Computed properties of Sc5In4Tl (P4/mmm)

This crystal was modelled from Sc5In4Ga (P4/mmm) by replacing Ga by Tl.

How was it computed?
The geometry is from r2SCAN (VASP, 500 eV cutoff) under symmetry constraints. Values from PBEsol (VASP) and the machine-learned potential PET-OMAD-S follow a separate relaxation.

Computing times, on virtual CPUs of a shared Intel Xeon server
Method | k-points | One run
r2SCAN (VASP) | 9×9×2 | not given
r2SCAN (GPAW) | 9×9×2 | 13 min on 8 CPUs
PBEsol (VASP) | 9×9×2 | not given
OFR2 (VASP) | 9×9×2 | not given
PET-OMAD-S | n/a | under 1 s on 1 CPU
One run is the wall time to compute the 10-atom cell from scratch, at fixed geometry with those k-points, plus any analysis of its bands, orbitals and charges, which differs between methods.

The density of states is a broadened average over interpolated bands, and can be 20% or more from the value at the Fermi level itself.

Where are the atoms?
The crystal is tetragonal (P4/mmm). Its primitive cell in JSON:
{"lattice_angstrom": [[3.2491, 0.0, 0.0], [0.0, 3.2491, 0.0], [0.0, 0.0, 21.302]], "species": ["Sc", "Sc", "Sc", "Sc", "Sc", "Tl", "In", "In", "In", "In"], "fractional": [[0.0, 0.0, 0.0], [0.0, 0.0, 0.199], [0.0, 0.0, 0.801], [0.0, 0.0, 0.3981], [0.0, 0.0, 0.6019], [0.5, 0.5, 0.5], [0.5, 0.5, 0.0997], [0.5, 0.5, 0.9003], [0.5, 0.5, 0.2993], [0.5, 0.5, 0.7007]]}

What does the calculation predict?
Property | Method and value
Formation energy (eV/atom) | r2SCAN gives −0.503, PBEsol gives −0.467, PET-OMAD-S gives −0.475
Volume per atom (Å³) | r2SCAN gives 22.49, PBEsol gives 21.74, PET-OMAD-S gives 21.72
Bulk modulus (GPa) | PET-OMAD-S gives 69
Density of states at E_F (states/eV per atom) | r2SCAN gives 0.84, PBEsol gives 0.97

It has no band gap in r2SCAN, and the states at the Fermi level are mainly Sc d.

What is known of its stability?
At 0 K, PET-OMAD-S finds no imaginary vibration in a supercell of 40 atoms.